ReTcB4 (C2/m)

The starting structure is that of ReB2 (P6_3/mmc), with 1/2 of the Re replaced by Tc in one ordered arrangement.

Structure relaxed by PBEsol in the program VASP. Relaxed separately: the machine-learned potential MACE-MPA-0.

Computing times, on virtual CPUs of a shared server
Method | k-points | One run
PBEsol (VASP) | 11×11×11 | 3.3 min on 12 CPUs
MACE-MPA-0 | n/a | under 1 s on 1 CPU
One run is the wall time to compute the 12-atom cell from scratch, at fixed geometry with those k-points, plus any analysis of its bands, orbitals and charges, which differs between methods.

The density of states is a broadened average over interpolated bands, and can be 20% or more from the value at the Fermi level itself.

The crystal is monoclinic (C2/m). Its primitive cell in POSCAR format:
ReTcB4
1.0
-2.8847 0 0
0 -1.5916 -4.7379
1.4424 -6.2563 4.7379
B Tc Re
8 2 2
Direct
0.476 0.8101 0.9521
0.7258 0.3917 0.4517
0.2742 0.6083 0.5483
0.524 0.1899 0.0479
0.9757 0.3083 0.9514
0.2259 0.8933 0.4518
0.7741 0.1067 0.5482
0.0243 0.6917 0.0486
0.6252 0.9582 0.2503
0.3748 0.0418 0.7497
0.1248 0.4586 0.2497
0.8752 0.5414 0.7503

At 0 K, MACE-MPA-0 finds no imaginary vibration in a supercell of 48 atoms.

Method | Formation energy (eV/atom) | Volume per atom (Å³) | Bulk modulus (GPa) | Density of states within 0.4 eV of E_F (states/eV per atom)
PBEsol | −0.472 | 8.94 | n/a | 0.22
MACE-MPA-0 | −0.447 | 9.05 | 297 | n/a

It has no band gap in PBEsol, and the states at the Fermi level are mainly Tc d and Re d.